Relaxed structures: K2CdCl4

Films of K2CdCl4 with (100) faces were cut to different thicknesses. Each has the bulk's composition, and bare surfaces. Indices refer to the conventional cell of the ordered crystal (C2/m). The in-plane lattice was held at the bulk's, and all atoms relaxed.

K2CdCl4 (C2/m), relaxed in r2SCAN+D3(BJ) (doubtful: it relaxed to a cell whose proportions differ from the given one's by over 8%):
{"group": "C2/m", "cell": {"a": 12.501, "b": 4.01, "c": 8.254, "beta": 117.15}, "sites": [["Cd", "2a", 0, 0, 0], ["Cl", "4i", 0.061, 0, 0.3444], ["Cl", "4i", 0.1547, 0.5, 0.0572], ["K", "4i", 0.1567, 0.5, 0.6742]]}

The (100) surface of K2CdCl4 (C2/m), 5.7 Å film, relaxed in HSE06:
7
Lattice="4.0588 0.0001 0 -0.0002 8.2645 0 0 0 16.5127" pbc="T T F"
Cl 0 5.648 6.55
K 0 0.373 6.692
Cl 2.029 2.598 7.547
Cd 2.029 5.16 8.256
Cl 2.029 7.722 8.966
K 0 1.682 9.82
Cl 0 4.672 9.963

The (100) surface of K2CdCl4 (C2/m), 5.7 Å film, relaxed in PBEsol:
7
Lattice="3.9982 0.0001 0 -0.0002 8.1803 0 0 0 16.5127" pbc="T T F"
Cl 0 5.57 6.559
K 0 0.35 6.722
Cl 1.999 2.562 7.563
Cd 1.999 5.107 8.256
Cl 1.999 7.652 8.95
K 0 1.684 9.791
Cl 0 4.645 9.954

The (100) surface of K2CdCl4 (C2/m), 5.7 Å film, relaxed in r2SCAN:
7
Lattice="4.0276 0.0001 0 -0.0002 8.2767 0 0 0 16.5127" pbc="T T F"
Cl 0 5.648 6.544
K 0 0.367 6.706
Cl 2.013 2.603 7.555
Cd 2.013 5.167 8.256
Cl 2.013 7.732 8.957
K 0 1.691 9.807
Cl 0 4.687 9.968

The (100) surface of K2CdCl4 (C2/m), 5.7 Å film, relaxed in r2SCAN+D3(BJ):
7
Lattice="4.0091 0.0001 0 -0.0002 8.2593 0 0 0 16.5127" pbc="T T F"
Cl 0 5.635 6.542
K 0 0.367 6.706
Cl 2.004 2.597 7.552
Cd 2.004 5.157 8.256
Cl 2.004 7.716 8.961
K 0 1.687 9.806
Cl 0 4.678 9.971

The (100) surface of K2CdCl4 (C2/m), 11.5 Å film, relaxed in HSE06:
14
Lattice="4.0588 0.0001 0 -0.0002 8.2645 0 0 0 22.245" pbc="T T F"
Cl 4.058 5.583 6.402
K 4.058 0.323 6.877
Cl 2.029 2.478 7.623
Cd 2.029 5.02 8.027
Cl 2.029 7.497 9.036
Cl 4.058 4.6 9.831
K 4.058 1.494 10.305
K 2.029 5.721 11.94
Cl 2.029 2.615 12.414
Cl 4.058 7.982 13.209
Cd 4.058 2.195 14.218
Cl 4.058 4.736 14.622
K 2.029 6.892 15.368
Cl 2.029 1.631 15.843

The (100) surface of K2CdCl4 (C2/m), 11.5 Å film, relaxed in PBEsol:
14
Lattice="3.9982 0.0001 0 -0.0002 8.1803 0 0 0 22.245" pbc="T T F"
Cl 3.998 5.454 6.482
K 3.998 0.246 6.968
Cl 1.999 2.383 7.742
Cd 1.998 4.919 8.111
Cl 1.998 7.384 9.094
Cl 3.998 4.52 9.883
K 3.998 1.456 10.309
K 1.998 5.685 11.936
Cl 1.999 2.621 12.362
Cl 3.997 7.938 13.151
Cd 3.998 2.223 14.134
Cl 3.998 4.758 14.503
K 1.998 6.896 15.277
Cl 1.999 1.688 15.763

The (100) surface of K2CdCl4 (C2/m), 11.5 Å film, relaxed in r2SCAN:
14
Lattice="4.0276 0.0001 0 -0.0002 8.2767 0 0 0 22.245" pbc="T T F"
Cl 4.027 5.529 6.457
K 4.027 0.256 6.934
Cl 2.013 2.426 7.709
Cd 2.013 4.98 8.102
Cl 2.013 7.47 9.09
Cl 4.027 4.577 9.886
K 4.027 1.471 10.285
K 2.013 5.755 11.96
Cl 2.013 2.648 12.359
Cl 4.027 8.032 13.155
Cd 4.027 2.246 14.143
Cl 4.027 4.8 14.536
K 2.013 6.969 15.311
Cl 2.013 1.697 15.788

The (100) surface of K2CdCl4 (C2/m), 11.5 Å film, relaxed in r2SCAN+D3(BJ):
14
Lattice="4.0091 0.0001 0 -0.0002 8.2593 0 0 0 22.245" pbc="T T F"
Cl 4.008 5.504 6.491
K 4.009 0.24 6.971
Cl 2.004 2.405 7.745
Cd 2.004 4.958 8.14
Cl 2.004 7.446 9.129
Cl 4.008 4.556 9.914
K 4.009 1.455 10.288
K 2.004 5.756 11.957
Cl 2.004 2.655 12.331
Cl 4.008 8.023 13.116
Cd 4.009 2.253 14.105
Cl 4.008 4.805 14.5
K 2.004 6.97 15.274
Cl 2.004 1.706 15.754

The (100) surface of K2CdCl4 (C2/m), 17.2 Å film, relaxed in HSE06:
21
Lattice="4.0588 0.0001 0 -0.0002 8.2645 0 0 0 27.9773" pbc="T T F"
Cl 4.058 5.453 6.441
K 4.058 0.196 6.849
Cl 2.029 2.369 7.644
Cd 2.029 4.916 8.089
Cl 2.029 7.409 9.028
Cl 4.058 4.533 9.885
K 4.058 1.391 10.181
K 2.029 5.677 12.092
Cl 2.029 2.513 12.274
Cl 4.058 7.839 13.276
Cd 4.058 2.055 13.989
Cl 4.058 4.535 14.702
Cl 2.029 1.597 15.703
K 2.029 6.698 15.885
K 4.058 2.719 17.796
Cl 4.058 7.842 18.092
Cl 2.029 4.966 18.949
Cd 2.029 7.458 19.888
Cl 2.029 1.741 20.333
K 4.058 3.914 21.128
Cl 4.058 6.921 21.536

The (100) surface of K2CdCl4 (C2/m), 17.2 Å film, relaxed in PBEsol:
21
Lattice="3.9982 0.0001 0 -0.0002 8.1803 0 0 0 27.9773" pbc="T T F"
Cl 3.997 5.647 6.468
K 3.997 0.455 6.853
Cl 1.998 2.613 7.679
Cd 1.998 5.145 8.116
Cl 1.998 7.61 8.986
Cl 3.997 4.737 9.912
K 3.997 1.642 10.107
K 1.998 5.648 12.156
Cl 1.998 2.492 12.26
Cl 3.997 7.746 13.389
Cd 3.997 2.034 13.989
Cl 3.997 4.502 14.588
Cl 1.998 1.576 15.718
K 1.998 6.6 15.822
K 3.997 2.427 17.87
Cl 3.997 7.511 18.065
Cl 1.998 4.639 18.991
Cd 1.998 7.103 19.861
Cl 1.998 1.455 20.298
K 3.997 3.614 21.124
Cl 3.997 6.601 21.509

The (100) surface of K2CdCl4 (C2/m), 17.2 Å film, relaxed in r2SCAN:
21
Lattice="4.0276 0.0001 0 -0.0002 8.2767 0 0 0 27.9773" pbc="T T F"
Cl 4.027 5.44 6.511
K 4.027 0.172 6.927
Cl 2.013 2.355 7.73
Cd 2.013 4.91 8.17
Cl 2.013 7.406 9.099
Cl 4.027 4.523 9.956
K 4.027 1.379 10.212
K 2.013 5.675 12.129
Cl 2.013 2.519 12.275
Cl 4.027 7.848 13.282
Cd 4.027 2.058 13.989
Cl 4.027 4.545 14.695
Cl 2.013 1.597 15.702
K 2.013 6.718 15.849
K 4.027 2.737 17.765
Cl 4.027 7.87 18.021
Cl 2.013 4.987 18.878
Cd 2.013 7.483 19.807
Cl 2.013 1.761 20.247
K 4.027 3.944 21.05
Cl 4.027 6.953 21.467

The (100) surface of K2CdCl4 (C2/m), 17.2 Å film, relaxed in r2SCAN+D3(BJ):
21
Lattice="4.0091 0.0001 0 -0.0002 8.2593 0 0 0 27.9773" pbc="T T F"
Cl 4.008 5.407 6.6
K 4.008 0.146 7.024
Cl 2.004 2.322 7.82
Cd 2.004 4.874 8.263
Cl 2.004 7.366 9.201
Cl 4.008 4.485 10.037
K 4.008 1.34 10.276
K 2.004 5.661 12.167
Cl 2.004 2.521 12.289
Cl 4.008 7.827 13.273
Cd 4.008 2.054 13.989
Cl 4.008 4.54 14.704
Cl 2.004 1.586 15.689
K 2.004 6.706 15.81
K 4.008 2.768 17.701
Cl 4.008 7.882 17.941
Cl 2.004 5.001 18.776
Cd 2.004 7.493 19.714
Cl 2.004 1.785 20.157
K 4.008 3.961 20.953
Cl 4.008 6.96 21.378

The (100) surface of K2CdCl4 (C2/m), 22.9 Å film, relaxed in HSE06:
28
Lattice="4.0588 0.0001 0 -0.0002 8.2645 0 0 0 33.7095" pbc="T T F"
Cl 4.058 5.576 6.373
K 4.058 0.316 6.799
Cl 2.028 2.485 7.579
Cd 2.028 5.031 8.015
Cl 2.028 7.519 8.973
Cl 4.058 4.637 9.812
K 4.058 1.507 10.146
K 2.028 5.756 11.992
Cl 2.028 2.583 12.241
Cl 4.058 7.98 13.259
Cd 4.058 2.191 13.989
Cl 4.058 4.689 14.481
K 2.028 6.824 15.617
Cl 2.028 1.752 15.747
Cl 4.058 7.518 17.963
K 4.058 2.446 18.093
Cl 2.028 4.581 19.229
Cd 2.028 7.079 19.72
Cl 2.028 1.29 20.451
Cl 4.058 6.687 21.469
K 4.058 3.514 21.717
K 2.028 7.763 23.563
Cl 2.028 4.633 23.898
Cl 4.058 1.751 24.736
Cd 4.058 4.239 25.694
Cl 4.058 6.785 26.13
K 2.028 0.69 26.91
Cl 2.028 3.694 27.336

The (100) surface of K2CdCl4 (C2/m), 22.9 Å film, relaxed in PBEsol:
28
Lattice="3.9982 0.0001 0 -0.0002 8.1803 0 0 0 33.7095" pbc="T T F"
Cl 3.997 5.531 6.485
K 3.997 0.324 6.93
Cl 1.998 2.472 7.719
Cd 1.998 5.007 8.123
Cl 1.998 7.478 9.068
Cl 3.997 4.621 9.893
K 3.997 1.539 10.216
K 1.998 5.77 12.014
Cl 1.998 2.637 12.263
Cl 3.997 7.976 13.285
Cd 3.997 2.255 13.997
Cl 3.997 4.744 14.425
K 1.998 6.84 15.587
Cl 1.998 1.81 15.75
Cl 3.997 7.365 17.959
K 3.997 2.336 18.122
Cl 1.998 4.431 19.284
Cd 1.998 6.92 19.712
Cl 1.998 1.2 20.424
Cl 3.997 6.538 21.447
K 3.997 3.405 21.696
K 1.998 7.637 23.494
Cl 1.998 4.554 23.816
Cl 3.997 1.698 24.641
Cd 3.997 4.168 25.587
Cl 3.997 6.704 25.991
K 1.998 0.671 26.78
Cl 1.998 3.645 27.224

The (100) surface of K2CdCl4 (C2/m), 22.9 Å film, relaxed in r2SCAN:
28
Lattice="4.0276 0.0001 0 -0.0002 8.2767 0 0 0 33.7095" pbc="T T F"
Cl 4.027 5.572 6.443
K 4.027 0.303 6.874
Cl 2.013 2.482 7.667
Cd 2.013 5.036 8.098
Cl 2.013 7.529 9.044
Cl 4.027 4.639 9.885
K 4.027 1.508 10.174
K 2.013 5.773 12.039
Cl 2.013 2.602 12.253
Cl 4.027 7.994 13.265
Cd 4.027 2.199 13.998
Cl 4.027 4.704 14.493
K 2.013 6.845 15.612
Cl 2.013 1.749 15.759
Cl 4.027 7.535 17.95
K 4.027 2.438 18.098
Cl 2.013 4.579 19.216
Cd 2.013 7.085 19.711
Cl 2.013 1.29 20.444
Cl 4.027 6.682 21.457
K 4.027 3.51 21.671
K 2.013 7.776 23.535
Cl 2.013 4.645 23.825
Cl 4.027 1.755 24.665
Cd 4.027 4.248 25.612
Cl 4.027 6.801 26.043
K 2.013 0.704 26.836
Cl 2.013 3.711 27.267

The (100) surface of K2CdCl4 (C2/m), 22.9 Å film, relaxed in r2SCAN+D3(BJ):
28
Lattice="4.0091 0.0001 0 -0.0002 8.2593 0 0 0 33.7095" pbc="T T F"
Cl 4.008 5.457 6.633
K 4.008 0.194 7.075
Cl 2.004 2.364 7.859
Cd 2.004 4.916 8.289
Cl 2.004 7.407 9.249
Cl 4.008 4.523 10.062
K 4.008 1.388 10.345
K 2.004 5.708 12.163
Cl 2.004 2.559 12.357
Cl 4.008 7.918 13.317
Cd 4.008 2.139 14.079
Cl 4.008 4.635 14.629
K 2.004 6.771 15.663
Cl 2.004 1.674 15.808
Cl 4.008 7.59 17.901
K 4.008 2.493 18.047
Cl 2.004 4.629 19.081
Cd 2.004 7.125 19.631
Cl 2.004 1.346 20.392
Cl 4.008 6.705 21.352
K 4.008 3.556 21.547
K 2.004 7.876 23.364
Cl 2.004 4.741 23.647
Cl 4.008 1.857 24.461
Cd 4.008 4.348 25.42
Cl 4.008 6.9 25.85
K 2.004 0.811 26.635
Cl 2.004 3.807 27.076
